Relaxed structures: YbOBr

Sheets with different numbers of (001) layers were taken from layered YbOBr, stacked as in the bulk. Each sheet stands free in vacuum, and its atoms and in-plane lattice relaxed.

YbOBr (P4/nmm), relaxed in optB86b-vdW (VASP):
{"group": "P4/nmm", "origin": 2, "cell": {"a": 3.75, "c": 8.289}, "sites": [["Br", "2c", 0.25, 0.25, 0.3309], ["O", "2a", 0.25, 0.75, 0], ["Yb", "2c", 0.25, 0.25, 0.8668]]}

YbOBr (P4/nmm), relaxed in vdW-DF2 (VASP):
{"group": "P4/nmm", "origin": 2, "cell": {"a": 3.848, "c": 8.7}, "sites": [["Br", "2c", 0.25, 0.25, 0.3263], ["O", "2a", 0.25, 0.75, 0], ["Yb", "2c", 0.25, 0.25, 0.871]]}

YbOBr (P4/nmm), relaxed in r2SCAN+D4 (our DFT code):
{"group": "P4/nmm", "origin": 2, "cell": {"a": 3.734, "c": 8.507}, "sites": [["Br", "2c", 0.25, 0.25, 0.3283], ["O", "2a", 0.25, 0.75, 0], ["Yb", "2c", 0.25, 0.25, 0.862]]}

YbOBr (P4/nmm), relaxed in sX-LDA (VASP):
{"group": "P4/nmm", "origin": 2, "cell": {"a": 3.642, "c": 8.303}, "sites": [["Br", "2c", 0.25, 0.25, 0.3239], ["O", "2a", 0.25, 0.75, 0], ["Yb", "2c", 0.25, 0.25, 0.8714]]}

YbOBr (P4/nmm), relaxed in HSE06+D3(BJ) (VASP):
{"group": "P4/nmm", "origin": 2, "cell": {"a": 3.713, "c": 8.022}, "sites": [["Br", "2c", 0.25, 0.25, 0.3375], ["O", "2a", 0.25, 0.75, 0], ["Yb", "2c", 0.25, 0.25, 0.8634]]}

A sheet of YbOBr (P4/nmm), 1 layer, relaxed in r2SCAN+D3(BJ) (our DFT code) (doubtful):
6
Lattice="3.7213 0 0 0 3.7213 0 0 0 18.6702" pbc="T T F"
Br 1.861 0 6.521
Yb 0 1.861 8.154
O 0 0 9.335
O 1.861 1.861 9.335
Yb 1.861 0 10.516
Br 0 1.861 12.149

A sheet of YbOBr (P4/nmm), 1 layer, relaxed in rVV10 (our DFT code):
6
Lattice="3.7695 0 0 0 3.7695 0 0 0 18.6702" pbc="T T F"
Br 1.885 0 6.466
Yb 0 1.885 8.131
O 0 0 9.335
O 1.885 1.885 9.335
Yb 1.885 0 10.539
Br 0 1.885 12.204

A sheet of YbOBr (P4/nmm), 1 layer, relaxed in optB86b-vdW (VASP):
6
Lattice="3.7389 0 0 0 3.7389 0 0 0 18.6702" pbc="T T F"
Br 1.869 0 6.57
Yb 0 1.869 8.227
O 0 0 9.335
O 1.869 1.869 9.335
Yb 1.869 0 10.443
Br 0 1.869 12.1

A sheet of YbOBr (P4/nmm), 1 layer, relaxed in vdW-DF2 (VASP):
6
Lattice="3.8404 0 0 0 3.8404 0 0 0 18.6702" pbc="T T F"
Br 1.92 0 6.482
Yb 0 1.92 8.21
O 0 0 9.335
O 1.92 1.92 9.335
Yb 1.92 0 10.46
Br 0 1.92 12.188

A sheet of YbOBr (P4/nmm), 1 layer, relaxed in r2SCAN+D4 (our DFT code):
6
Lattice="3.7246 0 0 0 3.7246 0 0 0 18.6702" pbc="T T F"
Br 1.862 0 6.522
Yb 0 1.862 8.155
O 0 0 9.335
O 1.862 1.862 9.335
Yb 1.862 0 10.515
Br 0 1.862 12.149

A sheet of YbOBr (P4/nmm), 1 layer, relaxed in sX-LDA (VASP):
6
Lattice="3.6382 0 0 0 3.6382 0 0 0 18.6702" pbc="T T F"
Br 1.819 0 6.639
Yb 0 1.819 8.266
O 0 0 9.335
O 1.819 1.819 9.335
Yb 1.819 0 10.404
Br 0 1.819 12.031

A sheet of YbOBr (P4/nmm), 1 layer, relaxed in HSE06+D3(BJ) (VASP):
6
Lattice="3.702 0 0 0 3.702 0 0 0 18.6702" pbc="T T F"
Br 1.851 0 6.576
Yb 0 1.851 8.234
O 0 0 9.335
O 1.851 1.851 9.335
Yb 1.851 0 10.436
Br 0 1.851 12.094

A sheet of YbOBr (P4/nmm), 2 layers, relaxed in r2SCAN+D3(BJ) (our DFT code) (doubtful):
12
Lattice="3.725 0 0 0 3.725 0 0 0 27.083" pbc="T T F"
Br 1.862 0 6.499
Yb 0 1.862 8.131
O 0 0 9.31
O 1.862 1.862 9.31
Yb 1.862 0 10.489
Br 0 1.862 12.105
Br 1.862 0 14.979
Yb 0 1.862 16.594
O 0 0 17.773
O 1.862 1.862 17.773
Yb 1.862 0 18.952
Br 0 1.862 20.584

A sheet of YbOBr (P4/nmm), 2 layers, relaxed in rVV10 (our DFT code):
12
Lattice="3.779 0 0 0 3.779 0 0 0 27.083" pbc="T T F"
Br 1.889 0 6.457
Yb 0 1.889 8.116
O 0 0 9.317
O 1.889 1.889 9.317
Yb 1.889 0 10.513
Br 0 1.889 12.159
Br 1.889 0 14.924
Yb 0 1.889 16.57
O 0 0 17.766
O 1.889 1.889 17.766
Yb 1.889 0 18.967
Br 0 1.889 20.626

A sheet of YbOBr (P4/nmm), 2 layers, relaxed in optB86b-vdW (VASP):
12
Lattice="3.7433 0 0 0 3.7433 0 0 0 27.083" pbc="T T F"
Br 1.872 0 6.604
Yb 0 1.872 8.26
O 0 0 9.366
O 1.872 1.872 9.366
Yb 1.872 0 10.473
Br 0 1.872 12.116
Br 1.872 0 14.967
Yb 0 1.872 16.61
O 0 0 17.717
O 1.872 1.872 17.717
Yb 1.872 0 18.823
Br 0 1.872 20.479

A sheet of YbOBr (P4/nmm), 2 layers, relaxed in vdW-DF2 (VASP):
12
Lattice="3.8439 0 0 0 3.8439 0 0 0 27.083" pbc="T T F"
Br 1.922 0 6.324
Yb 0 1.922 8.051
O 0 0 9.175
O 1.922 1.922 9.175
Yb 1.922 0 10.298
Br 0 1.922 12.018
Br 1.922 0 15.065
Yb 0 1.922 16.785
O 0 0 17.908
O 1.922 1.922 17.908
Yb 1.922 0 19.032
Br 0 1.922 20.759

A sheet of YbOBr (P4/nmm), 2 layers, relaxed in r2SCAN+D4 (our DFT code):
12
Lattice="3.7286 0 0 0 3.7286 0 0 0 27.083" pbc="T T F"
Br 1.864 0 6.461
Yb 0 1.864 8.095
O 0 0 9.272
O 1.864 1.864 9.272
Yb 1.864 0 10.45
Br 0 1.864 12.071
Br 1.864 0 15.012
Yb 0 1.864 16.633
O 0 0 17.811
O 1.864 1.864 17.811
Yb 1.864 0 18.988
Br 0 1.864 20.622

A sheet of YbOBr (P4/nmm), 2 layers, relaxed in HSE06+D3(BJ) (our DFT code):
12
Lattice="3.7159 0 0 0 3.7159 0 0 0 27.083" pbc="T T F"
Br 1.858 0 6.674
Yb 0 1.858 8.299
O 0 0 9.485
O 1.858 1.858 9.485
Yb 1.858 0 10.668
Br 0 1.858 12.252
Br 1.858 0 14.831
Yb 0 1.858 16.415
O 0 0 17.598
O 1.858 1.858 17.598
Yb 1.858 0 18.784
Br 0 1.858 20.409

A sheet of YbOBr (P4/nmm), 2 layers, relaxed in sX-LDA (VASP):
12
Lattice="3.6374 0 0 0 3.6374 0 0 0 27.083" pbc="T T F"
Br 1.819 0 6.699
Yb 0 1.819 8.325
O 0 0 9.395
O 1.819 1.819 9.395
Yb 1.819 0 10.466
Br 0 1.819 12.085
Br 1.819 0 14.998
Yb 0 1.819 16.617
O 0 0 17.688
O 1.819 1.819 17.688
Yb 1.819 0 18.758
Br 0 1.819 20.384

A sheet of YbOBr (P4/nmm), 3 layers, relaxed in r2SCAN+D3(BJ) (our DFT code) (doubtful):
18
Lattice="3.7271 0 0 0 3.7271 0 0 0 35.4958" pbc="T T F"
Br 1.864 0 6.504
Yb 0 1.864 8.135
O 0 0 9.314
O 1.864 1.864 9.314
Yb 1.864 0 10.491
Br 0 1.864 12.106
Br 1.864 0 14.958
Yb 0 1.864 16.57
O 0 0 17.748
O 1.864 1.864 17.748
Yb 1.864 0 18.925
Br 0 1.864 20.538
Br 1.864 0 23.39
Yb 0 1.864 25.004
O 0 0 26.182
O 1.864 1.864 26.182
Yb 1.864 0 27.361
Br 0 1.864 28.992

A sheet of YbOBr (P4/nmm), 3 layers, relaxed in rVV10 (our DFT code):
18
Lattice="3.7823 0 0 0 3.7823 0 0 0 35.4958" pbc="T T F"
Br 1.891 0 6.454
Yb 0 1.891 8.113
O 0 0 9.313
O 1.891 1.891 9.313
Yb 1.891 0 10.508
Br 0 1.891 12.153
Br 1.891 0 14.911
Yb 0 1.891 16.551
O 0 0 17.748
O 1.891 1.891 17.748
Yb 1.891 0 18.944
Br 0 1.891 20.585
Br 1.891 0 23.343
Yb 0 1.891 24.988
O 0 0 26.183
O 1.891 1.891 26.183
Yb 1.891 0 27.383
Br 0 1.891 29.042

A sheet of YbOBr (P4/nmm), 3 layers, relaxed in optB86b-vdW (VASP):
18
Lattice="3.7429 0 0 0 3.7429 0 0 0 35.4958" pbc="T T F"
Br 1.871 0 6.616
Yb 0 1.871 8.272
O 0 0 9.379
O 1.871 1.871 9.379
Yb 1.871 0 10.487
Br 0 1.871 12.13
Br 1.871 0 14.996
Yb 0 1.871 16.64
O 0 0 17.748
O 1.871 1.871 17.748
Yb 1.871 0 18.856
Br 0 1.871 20.5
Br 1.871 0 23.366
Yb 0 1.871 25.009
O 0 0 26.117
O 1.871 1.871 26.117
Yb 1.871 0 27.224
Br 0 1.871 28.88

A sheet of YbOBr (P4/nmm), 3 layers, relaxed in vdW-DF2 (VASP):
18
Lattice="3.8446 0 0 0 3.8446 0 0 0 35.4958" pbc="T T F"
Br 1.922 0 6.171
Yb 0 1.922 7.898
O 0 0 9.022
O 1.922 1.922 9.022
Yb 1.922 0 10.145
Br 0 1.922 11.863
Br 1.922 0 14.906
Yb 0 1.922 16.624
O 0 0 17.748
O 1.922 1.922 17.748
Yb 1.922 0 18.872
Br 0 1.922 20.59
Br 1.922 0 23.632
Yb 0 1.922 25.351
O 0 0 26.474
O 1.922 1.922 26.474
Yb 1.922 0 27.597
Br 0 1.922 29.325

A sheet of YbOBr (P4/nmm), 3 layers, relaxed in r2SCAN+D4 (our DFT code):
18
Lattice="3.7304 0 0 0 3.7304 0 0 0 35.4958" pbc="T T F"
Br 1.865 0 6.413
Yb 0 1.865 8.045
O 0 0 9.222
O 1.865 1.865 9.222
Yb 1.865 0 10.398
Br 0 1.865 12.02
Br 1.865 0 14.952
Yb 0 1.865 16.572
O 0 0 17.748
O 1.865 1.865 17.748
Yb 1.865 0 18.924
Br 0 1.865 20.544
Br 1.865 0 23.476
Yb 0 1.865 25.098
O 0 0 26.273
O 1.865 1.865 26.273
Yb 1.865 0 27.451
Br 0 1.865 29.083

A sheet of YbOBr (P4/nmm), 3 layers, relaxed in HSE06+D3(BJ) (our DFT code):
18
Lattice="3.7162 0 0 0 3.7162 0 0 0 35.4958" pbc="T T F"
Br 1.858 0 6.826
Yb 0 1.858 8.453
O 0 0 9.637
O 1.858 1.858 9.637
Yb 1.858 0 10.822
Br 0 1.858 12.404
Br 1.858 0 14.982
Yb 0 1.858 16.564
O 0 0 17.748
O 1.858 1.858 17.748
Yb 1.858 0 18.932
Br 0 1.858 20.514
Br 1.858 0 23.092
Yb 0 1.858 24.674
O 0 0 25.859
O 1.858 1.858 25.859
Yb 1.858 0 27.043
Br 0 1.858 28.67

A sheet of YbOBr (P4/nmm), 3 layers, relaxed in sX-LDA (VASP):
18
Lattice="3.6373 0 0 0 3.6373 0 0 0 35.4958" pbc="T T F"
Br 1.819 0 6.692
Yb 0 1.819 8.319
O 0 0 9.389
O 1.819 1.819 9.389
Yb 1.819 0 10.459
Br 0 1.819 12.082
Br 1.819 0 15.054
Yb 0 1.819 16.677
O 0 0 17.748
O 1.819 1.819 17.748
Yb 1.819 0 18.819
Br 0 1.819 20.442
Br 1.819 0 23.414
Yb 0 1.819 25.036
O 0 0 26.107
O 1.819 1.819 26.107
Yb 1.819 0 27.177
Br 0 1.819 28.804
